Relaxed structures: La10Sn4O3

In La10Sn4O3, one Sn atom in 8 (9-fold site) was replaced by Al or Bi. All runs used one cell of 34 atoms, in which the atoms and the lattice relaxed.

Al substituting for Sn (9-fold site) in La10Sn4O3 (I4/mmm), 1 in 8, relaxed in r2SCAN:
34
Lattice="-5.0121 5.0121 0 -5.0123 -5.0123 0 2.5062 2.5062 18.5373" pbc="T T T"
La -5.008 -2.506 0
La -7.518 0.004 0
La -2.506 -0.005 0
La -5.017 2.506 0
Sn -2.506 -2.506 2.535
La -5.012 0 2.537
La 0 0 2.544
Sn -2.506 2.506 2.533
La -5.01 -2.5 5.055
La -7.512 0.002 5.055
La -2.512 -0.002 5.055
La -5.015 2.5 5.055
O -5.012 0 5.188
O 0 0 5.178
Sn -2.506 -2.506 7.383
Sn -2.506 2.506 7.38
La 0 0 7.876
La -5.012 0 7.965
La -2.506 -2.506 10.671
La -2.506 2.506 10.67
Al -5.012 0 11.243
Sn 0 0 11.165
O -2.506 -2.506 13.359
La -2.533 0 13.438
La -5.012 2.479 13.438
O -2.506 2.506 13.354
La 0 2.533 13.438
La -2.479 5.012 13.438
La -2.506 -2.506 15.978
Sn -5.012 0 16.02
Sn 0 0 16.025
La -2.506 2.506 15.971
O -2.506 -2.506 18.531
O -2.506 2.506 18.519

Al substituting for Sn (9-fold site) in La10Sn4O3 (I4/mmm), 1 in 8, relaxed in PBEsol:
34
Lattice="-4.9464 4.9464 0 -4.9465 -4.9465 0 2.4733 2.4733 18.2313" pbc="T T T"
Sn -2.473 -2.473 2.485
La -4.946 0 2.505
La 0 0 2.507
Sn -2.473 2.473 2.48
La -4.944 -2.468 4.975
La -7.414 0.002 4.975
La -2.479 -0.002 4.975
La -4.949 2.468 4.975
O -4.946 0 5.112
O 0 0 5.089
Sn -2.473 -2.473 7.263
Sn -2.473 2.473 7.258
La 0 0 7.734
La -4.946 0 7.811
La -2.473 -2.473 10.508
La -2.473 2.473 10.506
Sn 0 0 10.978
Al -4.946 0 11.061
O -2.473 -2.473 13.132
O -2.473 2.473 13.128
La -2.491 0 13.223
La -4.946 2.456 13.223
La 0 2.491 13.223
La -2.456 4.946 13.223
La -2.473 -2.473 15.704
La -2.473 2.473 15.7
Sn -4.946 0 15.76
Sn 0 0 15.757
O -2.473 -2.473 18.222
La -2.47 0.001 18.229
La -4.946 2.477 18.229
O -2.473 2.473 18.218
La -0.001 2.47 18.229
La -2.477 4.946 18.229

Bi substituting for Sn (9-fold site) in La10Sn4O3 (I4/mmm), 1 in 8, relaxed in r2SCAN:
34
Lattice="-5.0065 5.0065 0 -5.0066 -5.0066 0 2.5033 2.5033 18.6501" pbc="T T T"
O -5.007 0 0.006
O 0 0 0.002
Sn -2.503 -2.503 2.537
La -5.007 0 2.543
La 0 0 2.543
Sn -2.503 2.503 2.536
La -5.006 -2.508 5.05
La -7.515 0 5.05
La -2.498 0 5.05
La -5.007 2.508 5.05
O -5.007 0 5.172
O 0 0 5.19
Sn -2.503 -2.503 7.437
Sn -2.503 2.503 7.438
La -5.007 0 7.836
La 0 0 7.917
La -2.503 -2.503 10.743
La -2.503 2.503 10.744
Bi -5.007 0 11.17
Sn 0 0 11.221
O -2.503 -2.503 13.466
O -2.503 2.503 13.472
La -2.488 0 13.628
La -5.007 2.519 13.628
La 0 2.488 13.628
La -2.519 5.007 13.628
La -2.503 -2.503 16.111
Sn -5.007 0 16.106
Sn 0 0 16.095
La -2.503 2.503 16.115
La -2.504 -0.001 18.648
La -5.007 2.503 18.648
La 0.001 2.504 18.648
La -2.503 5.007 18.648

Bi substituting for Sn (9-fold site) in La10Sn4O3 (I4/mmm), 1 in 8, relaxed in PBEsol:
34
Lattice="-4.9422 4.9422 0 -4.9422 -4.9422 0 2.4711 2.4711 18.3491" pbc="T T T"
La -4.942 -2.471 0
La -7.414 0 0
O -4.942 0 0.005
La -2.471 0 0
O 0 0 0.005
La -4.942 2.471 0
Sn -2.471 -2.471 2.484
La -4.942 0 2.509
La 0 0 2.511
Sn -2.471 2.471 2.486
La -4.941 -2.476 4.972
La -7.418 0.001 4.972
La -2.466 -0.001 4.972
La -4.943 2.476 4.972
O -4.942 0 5.088
O 0 0 5.107
Sn -2.471 -2.471 7.313
Sn -2.471 2.471 7.313
La -4.942 0 7.7
La 0 0 7.775
La -2.471 -2.471 10.585
La -2.471 2.471 10.586
Bi -4.942 0 10.988
Sn 0 0 11.044
O -2.471 -2.471 13.254
O -2.471 2.471 13.256
La -2.462 0 13.398
La -4.942 2.48 13.398
La 0 2.462 13.398
La -2.48 4.942 13.398
La -2.471 -2.471 15.848
Sn 0 0 15.846
La -2.471 2.471 15.85
Sn -4.942 0 15.855
